Computed properties of C38H52N2Te2 (P-1)

C38H52N2Te2 was derived from C38H52N2S2 (P-1) by replacing S by Te. The last HSE06+D3 run on this cell left a force of 0.07 eV/Å, so it isn't at rest in the electronic state that this run found.

Method
We optimised the atoms and lattice with plane-wave HSE06+D3 in VASP, keeping the symmetry. For comparison we relaxed it with r2SCAN+D3(BJ) (our DFT code).

Computing times, on virtual CPUs of a shared AMD EPYC server
Method | k-points | One run
HSE06+D3 (VASP) | 2×1×1 | not given
r2SCAN+D3(BJ) (our DFT code) | 4×2×2 | 1.7 min on 2 CPUs
r2SCAN+D4 (our DFT code) | 4×2×2 | 62 s on 2 CPUs
r2SCAN-L (VASP) | 4×2×2 | not given
HISS (our DFT code) | 2×1×1 | 60 s on 2 CPUs
One run is the wall time to compute the 94-atom cell from scratch, at fixed geometry with those k-points, plus any analysis of its bands, orbitals and charges, which differs between methods. Semilocal runs correct the energies, forces and stresses of HSE06+D3 (VASP) for a coarse k-mesh, and a single run's time leaves them out.

Spin-orbit coupling is left out of the properties listed below, though the crystal holds Te. The formation energy's elemental references include diamond-cubic C. HSE06+D3 (VASP): In tests on layered crystals, this functional mostly had a layer's own lattice within 1%, but put the layers 2 to 3% too far apart. The HSE06+D3 k-mesh is coarse, which can put its gap about 0.1 eV off.

Structure
The crystal is triclinic (P-1). Its primitive cell in POSCAR format:
C38H52N2Te2
1.0
5.8673 -0.044 0.017
-2.1053 11.5225 -0.2122
-0.3423 -1.5942 12.6178
H C N Te
52 38 2 2
Direct
0.2403 0.7214 0.3333
0.7597 0.2786 0.6667
0.8851 0.5973 0.9717
0.1149 0.4027 0.0283
0.1055 0.6725 0.1462
0.8945 0.3275 0.8538
0.6283 0.5809 0.5636
0.3717 0.4191 0.4364
0.3274 0.753 0.5263
0.6726 0.247 0.4737
0.9854 0.5955 0.7054
0.0146 0.4045 0.2946
0.8782 0.7255 0.7163
0.1218 0.2745 0.2837
0.2872 0.8375 0.7073
0.7128 0.1625 0.2927
0.3871 0.7048 0.701
0.6129 0.2952 0.299
0.2112 0.673 0.8749
0.7888 0.327 0.1251
0.1235 0.809 0.8822
0.8765 0.191 0.1178
0.6239 0.7704 0.8728
0.3761 0.2296 0.1272
0.5433 0.9072 0.8763
0.4567 0.0928 0.1237
0.3766 0.8875 0.0533
0.6234 0.1125 0.9467
0.4543 0.7495 0.049
0.5457 0.2505 0.951
0.8702 0.8398 0.041
0.1298 0.1602 0.959
0.7982 0.9782 0.0422
0.2018 0.0218 0.9578
0.6425 0.9683 0.2219
0.3575 0.0317 0.7781
0.7067 0.8281 0.2207
0.2933 0.1719 0.7793
0.0669 0.0484 0.2029
0.9331 0.9516 0.7971
0.1265 0.9084 0.2066
0.8735 0.0916 0.7934
0.9165 0.0499 0.3858
0.0835 0.9501 0.6142
0.9779 0.9099 0.389
0.0221 0.0901 0.611
0.3389 0.1287 0.3645
0.6611 0.8713 0.6355
0.4015 0.9885 0.3716
0.5985 0.0115 0.6284
0.2967 0.0663 0.4828
0.7033 0.9337 0.5172
0.576 0.5249 0.0453
0.424 0.4751 0.9547
0.1076 0.6909 0.3862
0.8924 0.3091 0.6138
0.802 0.5836 0.0456
0.198 0.4164 0.9544
0.927 0.6259 0.1441
0.073 0.3741 0.8559
0.8146 0.6055 0.2345
0.1854 0.3945 0.7655
0.8869 0.633 0.346
0.1131 0.367 0.654
0.769 0.6139 0.5149
0.231 0.3861 0.4851
0.9848 0.6701 0.5629
0.0152 0.3299 0.4371
0.1555 0.7089 0.4951
0.8445 0.2911 0.5049
0.0165 0.6834 0.6816
0.9835 0.3166 0.3184
0.2489 0.7499 0.731
0.7511 0.2501 0.269
0.2569 0.7608 0.8515
0.7431 0.2392 0.1485
0.4931 0.821 0.9023
0.5069 0.179 0.0977
0.5047 0.8356 0.0229
0.4953 0.1644 0.9771
0.7449 0.8935 0.0708
0.2551 0.1065 0.9292
0.7631 0.9121 0.1915
0.2369 0.0879 0.8085
0.0082 0.9666 0.2357
0.9918 0.0334 0.7643
0.0339 0.9917 0.3562
0.9661 0.0083 0.6438
0.281 0.0467 0.3964
0.719 0.9533 0.6036
0.721 0.5953 0.4115
0.279 0.4047 0.5885
0.4779 0.5182 0.2008
0.5221 0.4818 0.7992

Properties
Property | Method and value
Band gap (eV) | HSE06+D3 gives 2.23, r2SCAN+D3(BJ) gives 1.65
Formation energy (eV/atom) | r2SCAN+D3(BJ) gives −0.110
Volume per atom (Å³) | HSE06+D3 gives 9.04, r2SCAN+D3(BJ) gives 8.92
Harmonic-mean electron mass (m_e) | r2SCAN+D3(BJ) gives 1.833

In HSE06+D3 the gap is direct. The machine-learned potential MACE-MPA-0+D3(BJ) has no result, as it relaxes the crystal to another structure.